Relaxed structures: HfZrIn6

The Hf and Zr atoms of HfZrIn6 were arranged in different patterns on the sites that they share. All patterns used one cell of 16 atoms with 4 of these sites, and the atoms and the lattice relaxed.

HfZrIn6 (P4/nmm), relaxed in r2SCAN (VASP):
{"group": "P4/nmm", "origin": 2, "cell": {"a": 4.315, "c": 19.053}, "sites": [["Hf", "2c", 0.25, 0.25, 0.3703], ["In", "2a", 0.25, 0.75, 0], ["In", "2b", 0.25, 0.75, 0.5], ["In", "2c", 0.25, 0.25, 0.6259], ["In", "2c", 0.25, 0.25, 0.8732], ["In", "4f", 0.25, 0.75, 0.2514], ["Zr", "2c", 0.25, 0.25, 0.1314]]}

HfZrIn6 (P4/nmm), relaxed in PBEsol (VASP):
{"group": "P4/nmm", "origin": 2, "cell": {"a": 4.282, "c": 18.868}, "sites": [["Hf", "2c", 0.25, 0.25, 0.37], ["In", "2a", 0.25, 0.75, 0], ["In", "2b", 0.25, 0.75, 0.5], ["In", "2c", 0.25, 0.25, 0.6258], ["In", "2c", 0.25, 0.25, 0.8737], ["In", "4f", 0.25, 0.75, 0.251], ["Zr", "2c", 0.25, 0.25, 0.1314]]}

HfZrIn6 (I4mm), relaxed in r2SCAN (VASP):
{"group": "I4mm", "cell": {"a": 4.314, "c": 19.048}, "sites": [["Hf", "2a", 0, 0, 0.8798], ["In", "2a", 0, 0, 0.3759], ["In", "2a", 0, 0, 0.6232], ["In", "4b", 0, 0.5, 0.2502], ["In", "4b", 0, 0.5, 0.4986], ["Zr", "2a", 0, 0, 0.1185]]}

HfZrIn6 (P4/mmm), relaxed in PBEsol (VASP):
{"group": "P4/mmm", "cell": {"a": 4.282, "c": 18.866}, "sites": [["Hf", "2g", 0, 0, 0.381], ["In", "2e", 0, 0.5, 0.5], ["In", "2f", 0, 0.5, 0], ["In", "2g", 0, 0, 0.1242], ["In", "2h", 0.5, 0.5, 0.3763], ["In", "4i", 0, 0.5, 0.2509], ["Zr", "2h", 0.5, 0.5, 0.1195]]}
